Relaxed structures: Ta2Mo2Se5Te3

One point defect at a time was put into Ta2Mo2Se5Te3: Se vacancy (site 2 of 5); Ta-on-Mo antisite (next to 6 Se); Ta interstitial. The perfect cell has 36 atoms. Its lattice was held, and the atoms relaxed.

Ta2Mo2Se5Te3 (P3m1), spin-polarized, relaxed in r2SCAN+rVV10:
{"group": "P3m1", "cell": {"a": 3.465, "c": 26.918}, "sites": [["Mo", "1b", "1/3", "2/3", 0.3681], ["Mo", "1b", "1/3", "2/3", 0.8762], ["Se", "1a", 0, 0, 0.3091], ["Se", "1a", 0, 0, 0.8165], ["Se", "1a", 0, 0, 0.9359], ["Se", "1b", "1/3", "2/3", 0.0531], ["Se", "1b", "1/3", "2/3", 0.6994], ["Ta", "1a", 0, 0, 0.1134], ["Ta", "1a", 0, 0, 0.6392], ["Te", "1a", 0, 0, 0.4364], ["Te", "1b", "1/3", "2/3", 0.1853], ["Te", "1b", "1/3", "2/3", 0.5674]]}

Ta2Mo2Se5Te3 (P3m1), spin-polarized, relaxed in rVV10:
{"group": "P3m1", "cell": {"a": 3.516, "c": 27.008}, "sites": [["Mo", "1b", "1/3", "2/3", 0.368], ["Mo", "1b", "1/3", "2/3", 0.8763], ["Se", "1a", 0, 0, 0.3081], ["Se", "1a", 0, 0, 0.8157], ["Se", "1a", 0, 0, 0.9368], ["Se", "1b", "1/3", "2/3", 0.0524], ["Se", "1b", "1/3", "2/3", 0.7001], ["Ta", "1a", 0, 0, 0.1135], ["Ta", "1a", 0, 0, 0.6391], ["Te", "1a", 0, 0, 0.4373], ["Te", "1b", "1/3", "2/3", 0.1859], ["Te", "1b", "1/3", "2/3", 0.5668]]}

A neutral Se vacancy (site 2 of 5) in Ta2Mo2Se5Te3 (P3m1), 36-atom cell, spin-polarized, relaxed in r2SCAN+rVV10:
{"group": "P31m", "cell": {"a": 6.001, "c": 26.918}, "sites": [["Mo", "1a", 0, 0, 0.3679], ["Mo", "1a", 0, 0, 0.8762], ["Mo", "2b", "1/3", "2/3", 0.3678], ["Mo", "2b", "1/3", "2/3", 0.876], ["Se", "1a", 0, 0, 0.053], ["Se", "2b", "1/3", "2/3", 0.053], ["Se", "2b", "1/3", "2/3", 0.6992], ["Se", "3c", 0, 0.3328, 0.8164], ["Se", "3c", 0, 0.3332, 0.3088], ["Se", "3c", 0, 0.3335, 0.9358], ["Ta", "3c", 0, 0.3172, 0.6398], ["Ta", "3c", 0, 0.3333, 0.1133], ["Te", "1a", 0, 0, 0.1851], ["Te", "1a", 0, 0, 0.5649], ["Te", "2b", "1/3", "2/3", 0.1851], ["Te", "2b", "1/3", "2/3", 0.5701], ["Te", "3c", 0, 0.3337, 0.4361]]}

A neutral Se vacancy (site 2 of 5) in Ta2Mo2Se5Te3 (P3m1), 36-atom cell, spin-polarized, relaxed in rVV10:
{"group": "P31m", "cell": {"a": 6.09, "c": 27.008}, "sites": [["Mo", "1a", 0, 0, 0.3678], ["Mo", "1a", 0, 0, 0.8759], ["Mo", "2b", "1/3", "2/3", 0.3676], ["Mo", "2b", "1/3", "2/3", 0.8758], ["Se", "1a", 0, 0, 0.052], ["Se", "2b", "1/3", "2/3", 0.0521], ["Se", "2b", "1/3", "2/3", 0.7001], ["Se", "3c", 0, 0.3328, 0.8152], ["Se", "3c", 0, 0.3331, 0.3078], ["Se", "3c", 0, 0.3334, 0.9364], ["Ta", "3c", 0, 0.3107, 0.6409], ["Ta", "3c", 0, 0.3333, 0.1131], ["Te", "1a", 0, 0, 0.1855], ["Te", "1a", 0, 0, 0.5634], ["Te", "2b", "1/3", "2/3", 0.1856], ["Te", "2b", "1/3", "2/3", 0.5706], ["Te", "3c", 0, 0.3339, 0.437]]}

A neutral Ta-on-Mo antisite (next to 6 Se) in Ta2Mo2Se5Te3 (P3m1), 36-atom cell, spin-polarized, relaxed in r2SCAN+rVV10:
{"group": "P31m", "cell": {"a": 6.001, "c": 26.918}, "sites": [["Mo", "1a", 0, 0, 0.368], ["Mo", "2b", "1/3", "2/3", 0.368], ["Mo", "2b", "1/3", "2/3", 0.8763], ["Se", "1a", 0, 0, 0.0531], ["Se", "1a", 0, 0, 0.6994], ["Se", "2b", "1/3", "2/3", 0.0532], ["Se", "2b", "1/3", "2/3", 0.6994], ["Se", "3c", 0, 0.3333, 0.309], ["Se", "3c", 0, 0.3382, 0.9362], ["Se", "3c", 0, 0.3382, 0.8163], ["Ta", "1a", 0, 0, 0.8763], ["Ta", "3c", 0, 0.3333, 0.1133], ["Ta", "3c", 0, 0.3334, 0.6393], ["Te", "1a", 0, 0, 0.1853], ["Te", "1a", 0, 0, 0.5674], ["Te", "2b", "1/3", "2/3", 0.1852], ["Te", "2b", "1/3", "2/3", 0.5674], ["Te", "3c", 0, "1/3", 0.4363]]}

A neutral Ta-on-Mo antisite (next to 6 Se) in Ta2Mo2Se5Te3 (P3m1), 36-atom cell, spin-polarized, relaxed in rVV10:
{"group": "P31m", "cell": {"a": 6.09, "c": 27.008}, "sites": [["Mo", "1a", 0, 0, 0.3679], ["Mo", "2b", "1/3", "2/3", 0.3679], ["Mo", "2b", "1/3", "2/3", 0.8764], ["Se", "1a", 0, 0, 0.0524], ["Se", "1a", 0, 0, 0.7002], ["Se", "2b", "1/3", "2/3", 0.0524], ["Se", "2b", "1/3", "2/3", 0.7002], ["Se", "3c", 0, 0.3333, 0.308], ["Se", "3c", 0, 0.3381, 0.9372], ["Se", "3c", 0, 0.3382, 0.8154], ["Ta", "1a", 0, 0, 0.8763], ["Ta", "3c", 0, 0.3333, 0.1134], ["Ta", "3c", 0, 0.3334, 0.6393], ["Te", "1a", 0, 0, 0.1859], ["Te", "1a", 0, 0, 0.5668], ["Te", "2b", "1/3", "2/3", 0.1859], ["Te", "2b", "1/3", "2/3", 0.5668], ["Te", "3c", 0, 0.3333, 0.4372]]}

A neutral Ta interstitial in Ta2Mo2Se5Te3 (P3m1), 36-atom cell, spin-polarized, relaxed in r2SCAN+rVV10:
37
Lattice="5.1969 -3.0005 0 0 -6.0009 0 0 0 -26.9175" pbc="T T T"
Se 4.13 -6.45 -25.256
Se 2.398 -3.448 -25.248
Se 0.666 -0.448 -25.248
Mo 2.403 -5.451 -23.653
Mo 0.666 -2.452 -23.653
Mo 4.133 -2.448 -23.653
Se 4.133 -6.452 -22.046
Se 2.402 -3.45 -22.047
Se 0.672 -0.452 -22.049
Se 2.546 -5.458 -18.998
Se 0.742 -2.561 -18.998
Se 4.344 -2.562 -18.997
Ta 4.161 -6.599 -17.379
Ta 2.541 -3.381 -17.399
Ta 0.943 -0.602 -17.382
Te 2.557 -5.479 -15.46
Te 4.309 -2.558 -15.464
Te 0.801 -2.546 -15.428
Te 4.029 -6.688 -12.19
Te 0.855 -6.245 -12.153
Te 2.335 -3.401 -11.422
Mo 4.787 -4.832 -10.508
Mo 2.594 -7.121 -9.87
Ta 0.325 -4.709 -9.871
Mo 3.24 -3.836 -8.997
Se 0.719 -2.407 -8.455
Se 1.881 -5.563 -7.959
Se 3.985 -7.827 -7.855
Te 0.61 -4.407 -4.797
Te 4.042 -4.374 -4.823
Te 2.265 -1.423 -4.792
Ta 4.045 -8.264 -2.875
Ta 2.433 -5.47 -2.867
Ta 0.45 -2.464 -2.855
Se 0.643 -4.438 -1.26
Se 4.042 -4.322 -1.256
Se 2.254 -1.436 -1.258

A neutral Ta interstitial in Ta2Mo2Se5Te3 (P3m1), 36-atom cell, spin-polarized, relaxed in rVV10:
37
Lattice="5.2741 -3.045 0 0 -6.09 0 0 0 -27.0078" pbc="T T T"
Se 4.188 -6.542 -25.365
Se 2.43 -3.496 -25.356
Se 0.673 -0.452 -25.356
Mo 2.436 -5.529 -23.735
Mo 0.672 -2.485 -23.736
Mo 4.191 -2.48 -23.735
Se 4.191 -6.545 -22.101
Se 2.434 -3.498 -22.102
Se 0.679 -0.456 -22.104
Se 2.587 -5.553 -19.087
Se 0.756 -2.595 -19.088
Se 4.398 -2.604 -19.086
Ta 2.566 -3.448 -17.461
Ta 4.239 -6.706 -17.435
Ta 0.95 -0.599 -17.439
Te 2.596 -5.563 -15.492
Te 0.813 -2.587 -15.456
Te 4.366 -2.603 -15.492
Te 4.114 -6.765 -12.255
Te 0.862 -6.362 -12.225
Te 2.371 -3.442 -11.489
Mo 4.854 -4.894 -10.52
Mo 2.626 -7.201 -9.918
Ta 0.34 -4.793 -9.915
Mo 3.266 -3.881 -9.017
Se 0.742 -2.446 -8.453
Se 4.046 -7.935 -7.865
Se 1.906 -5.641 -7.95
Te 4.106 -4.445 -4.866
Te 0.623 -4.472 -4.83
Te 2.302 -1.451 -4.826
Ta 4.109 -8.403 -2.884
Ta 2.468 -5.549 -2.876
Ta 0.467 -2.5 -2.858
Se 0.652 -4.505 -1.239
Se 4.105 -4.397 -1.233
Se 2.298 -1.458 -1.237
